Relaxed structures: NbFe2

Shear strain was applied to NbFe2 between [0001] and [1-100]. The strain is the decrease of the right angle between them, in hundredths of a radian. Only the atoms relaxed in the strained cells.

NbFe2 (P63/mmc), +0.75% shear strain between [0001] and [1-100], spin-polarized, relaxed in PBE:
{"group": "C2/m", "cell": {"a": 8.314, "b": 4.8, "c": 7.846, "beta": 90.43}, "sites": [["Fe", "2a", 0, 0, 0], ["Fe", "2c", 0, 0, 0.5], ["Fe", "4i", 0.1681, 0, 0.7505], ["Fe", "8j", 0.0841, 0.2522, 0.2503], ["Nb", "4i", 0.1665, 0.5, 0.937], ["Nb", "4i", 0.1668, 0.5, 0.563]]}

NbFe2 (P63/mmc), +1.5% shear strain between [0001] and [1-100], spin-polarized, relaxed in PBE:
{"group": "C2/m", "cell": {"a": 8.315, "b": 4.8, "c": 7.846, "beta": 90.86}, "sites": [["Fe", "2a", 0, 0, 0], ["Fe", "2c", 0, 0, 0.5], ["Fe", "4i", 0.1681, 0, 0.7511], ["Fe", "8j", 0.0841, 0.2522, 0.2505], ["Nb", "4i", 0.1663, 0.5, 0.937], ["Nb", "4i", 0.167, 0.5, 0.5631]]}

NbFe2 (P63/mmc), +2.25% shear strain between [0001] and [1-100], spin-polarized, relaxed in PBE:
{"group": "C2/m", "cell": {"a": 8.315, "b": 4.8, "c": 7.847, "beta": 91.29}, "sites": [["Fe", "2a", 0, 0, 0], ["Fe", "2c", 0, 0, 0.5], ["Fe", "4i", 0.1681, 0, 0.7516], ["Fe", "8j", 0.0841, 0.2522, 0.2508], ["Nb", "4i", 0.166, 0.5, 0.937], ["Nb", "4i", 0.1672, 0.5, 0.5631]]}
